Crystal record: Ca2SrMgSi2 (P21/c)

Ca2SrMgSi2 was derived from CaMgSi (Pnma) by making a 2 + 2 superlattice of Mg and Sr (010) planes.

We optimised the atoms and lattice with plane-wave PBE in GPAW, keeping the symmetry. For comparison we relaxed it with the machine-learned potential PET-OMat-S+D3(BJ).

Computing times, on virtual CPUs of a shared server
Method | k-points | One run
PBE (GPAW) | 3×3×2 | 11 min on 8 CPUs
PET-OMat-S+D3(BJ) | n/a | under 1 s on 1 CPU
One run is the wall time to compute the 24-atom cell from scratch, at fixed geometry with those k-points, plus any analysis of its bands, orbitals and charges, which differs between methods.

data_Ca2SrMgSi2
_symmetry_space_group_name_H-M 'P21/c'
_symmetry_Int_Tables_number 14
_cell_length_a 9.981
_cell_length_b 8.783
_cell_length_c 7.522
_cell_angle_alpha 90
_cell_angle_beta 91.57
_cell_angle_gamma 90
loop_
_atom_site_label
_atom_site_fract_x
_atom_site_fract_y
_atom_site_fract_z
Sr1 0.3819 0.4097 0.1789
Mg1 0.1071 0.9412 0.3615
Si1 0.1123 0.6159 0.2315
Si2 0.3385 0.0715 0.2593
Ca1 0.1051 0.3235 0.4864
Ca2 0.3125 0.8026 0.0245

Sr has 4 Si at 3.06 to 3.28 Å.

Property | Method and value
Band gap (eV) | PBE gives 0.13
Formation energy (eV/atom) | PBE gives −0.381, PET-OMat-S+D3(BJ) gives −0.414
Volume per atom (Å³) | PBE gives 27.46, PET-OMat-S+D3(BJ) gives 25.70
Bulk modulus (GPa) | PET-OMat-S+D3(BJ) gives 36

The PBE gap is so narrow that the bands may be crossed or inverted.

At 0 K, PET-OMat-S+D3(BJ) finds no imaginary vibration at the zone centre.